Relaxed structures: Zr3Ag3S8

In Zr3Ag3S8, one Zr atom in 6 was replaced by Sn or Hf. All runs used one cell of 28 atoms, in which the atoms and the lattice relaxed.

Zr3Ag3S8 (R-3m), relaxed in r2SCAN:
{"group": "R-3m", "cell": {"a": 7.586, "c": 18.81}, "sites": [["Ag", "3a", 0, 0, 0], ["Ag", "6c", 0, 0, 0.3785], ["S", "6c", 0, 0, 0.2427], ["S", "18h", 0.0222, 0.5111, 0.7574], ["Zr", "9d", 0, 0.5, 0.5]]}

Zr3Ag3S8 (R-3m), relaxed in PBEsol:
{"group": "R-3m", "cell": {"a": 7.482, "c": 18.552}, "sites": [["Ag", "3a", 0, 0, 0], ["Ag", "6c", 0, 0, 0.3779], ["S", "6c", 0, 0, 0.2437], ["S", "18h", 0.0209, 0.5105, 0.7562], ["Zr", "9d", 0, 0.5, 0.5]]}

Sn substituting for Zr in Zr3Ag3S8 (R-3m), 1 in 6, relaxed in r2SCAN:
{"group": "C2/m", "cell": {"a": 13.32, "b": 7.508, "c": 13.599, "beta": 112.6}, "sites": [["Ag", "4i", 0.0706, 0, 0.6847], ["Ag", "4i", 0.0709, 0.5, 0.1829], ["Ag", "4i", 0.2486, 0.5, 0.7485], ["S", "4i", 0.1199, 0.5, 0.3857], ["S", "4i", 0.1241, 0, 0.8849], ["S", "4i", 0.1316, 0.5, 0.8936], ["S", "4i", 0.1323, 0, 0.3928], ["S", "8j", 0.1346, 0.2276, 0.1182], ["S", "8j", 0.1347, 0.2668, 0.6152], ["Sn", "2a", 0, 0, 0], ["Zr", "2d", 0, 0.5, 0.5], ["Zr", "4e", 0.25, 0.25, 0], ["Zr", "4f", 0.25, 0.25, 0.5]]}

Sn substituting for Zr in Zr3Ag3S8 (R-3m), 1 in 6, relaxed in PBEsol:
{"group": "C2/m", "cell": {"a": 13.191, "b": 7.404, "c": 13.382, "beta": 112.39}, "sites": [["Ag", "4i", 0.0692, 0.5, 0.1849], ["Ag", "4i", 0.0711, 0, 0.6838], ["Ag", "4i", 0.2466, 0, 0.2478], ["S", "4i", 0.1197, 0, 0.8844], ["S", "4i", 0.1244, 0.5, 0.3836], ["S", "4i", 0.1293, 0, 0.3929], ["S", "4i", 0.1315, 0.5, 0.8913], ["S", "8j", 0.1344, 0.2351, 0.1164], ["S", "8j", 0.1374, 0.2704, 0.6216], ["Sn", "2d", 0, 0.5, 0.5], ["Zr", "2a", 0, 0, 0], ["Zr", "4e", 0.25, 0.25, 0], ["Zr", "4f", 0.25, 0.25, 0.5]]}

Hf substituting for Zr in Zr3Ag3S8 (R-3m), 1 in 6, relaxed in r2SCAN:
{"group": "C2/m", "cell": {"a": 13.04, "b": 7.625, "c": 13.117, "beta": 106.92}, "sites": [["Ag", "4i", 0.0557, 0, 0.6841], ["Ag", "4i", 0.0558, 0.5, 0.1836], ["Ag", "4i", 0.2497, 0, 0.2499], ["Hf", "2a", 0, 0, 0], ["S", "4i", 0.1329, 0, 0.8865], ["S", "4i", 0.1344, 0.5, 0.3858], ["S", "4i", 0.1437, 0, 0.3838], ["S", "4i", 0.1438, 0.5, 0.884], ["S", "8j", 0.1201, 0.2325, 0.1114], ["S", "8j", 0.1214, 0.266, 0.6124], ["Zr", "2d", 0, 0.5, 0.5], ["Zr", "4e", 0.25, 0.25, 0], ["Zr", "4f", 0.25, 0.25, 0.5]]}

Hf substituting for Zr in Zr3Ag3S8 (R-3m), 1 in 6, relaxed in PBEsol:
{"group": "C2/m", "cell": {"a": 12.923, "b": 7.487, "c": 13.068, "beta": 108.77}, "sites": [["Ag", "4i", 0.0603, 0, 0.6832], ["Ag", "4i", 0.0603, 0.5, 0.1836], ["Ag", "4i", 0.2498, 0.5, 0.7499], ["Hf", "2d", 0, 0.5, 0.5], ["S", "4i", 0.128, 0.5, 0.3849], ["S", "4i", 0.1293, 0, 0.8843], ["S", "4i", 0.1393, 0.5, 0.8838], ["S", "4i", 0.1394, 0, 0.384], ["S", "8j", 0.1249, 0.2671, 0.6148], ["S", "8j", 0.1261, 0.2342, 0.1157], ["Zr", "2a", 0, 0, 0], ["Zr", "4e", 0.25, 0.25, 0], ["Zr", "4f", 0.25, 0.25, 0.5]]}
